Computed properties of Hf5ZrSn2Ge (Amm2)

Hf5ZrSn2Ge was derived from Hf6Sn2Ge (P-62m) by replacing 16.7% of the Hf by Zr in an ordered pattern.

The geometry is from r2SCAN (VASP, 500 eV cutoff) under symmetry constraints. Values from PBEsol (VASP), the machine-learned potential SevenNet-0 and TM (VASP) follow a separate relaxation.

Computing times, on virtual CPUs of a shared Intel Xeon server
Method | k-points | One run
r2SCAN (VASP) | 5×5×8 | 2.6 min on 4 CPUs
PBEsol (VASP) | 5×5×8 | 2.5 min on 2 CPUs
TM (VASP) | 5×5×8 | 1.9 min on 16 CPUs
SevenNet-0 | n/a | under 1 s on 1 CPU
One run is the wall time to compute the 9-atom cell from scratch, at fixed geometry with those k-points, plus any analysis of its bands, orbitals and charges, which differs between methods.

TM is Tao and Mo's meta-GGA, which comes from an expansion of the density matrix. The density of states is a broadened average over interpolated bands, and can be 20% or more from the value at the Fermi level itself.

data_Hf5ZrSn2Ge
_symmetry_space_group_name_H-M 'Amm2'
_symmetry_Int_Tables_number 38
_cell_length_a 3.807
_cell_length_b 13.164
_cell_length_c 7.619
_cell_angle_alpha 90
_cell_angle_beta 90
_cell_angle_gamma 90
loop_
_atom_site_label
_atom_site_fract_x
_atom_site_fract_y
_atom_site_fract_z
Ge1 0.5 0 0.9984
Sn1 0 0.3329 0.0004
Zr1 0 0 0.2478
Hf1 0 0.376 0.3753
Hf2 0.5 0 0.6077
Hf3 0.5 0.1974 0.1973

At 0 K, SevenNet-0 finds it unstable, with imaginary vibration in a supercell of 18 atoms (down to 29i cm⁻¹). Its r2SCAN energy of mixing from Hf6Sn2Ge and Zr6Sn2Ge in the P-62m structure is +16 meV/atom.

Property | r2SCAN | PBEsol | SevenNet-0 | TM
Formation energy (eV/atom) | −0.529 | −0.537 | −0.477 | −0.602
Volume per atom (Å³) | 21.21 | 20.76 | 21.59 | 20.86
Bulk modulus (GPa) | n/a | n/a | 110 | n/a
Density of states within 0.4 eV of E_F (states/eV per atom) | 0.41 | 0.49 | n/a | 0.46

It has no band gap in r2SCAN, and the states at the Fermi level are mainly Hf d.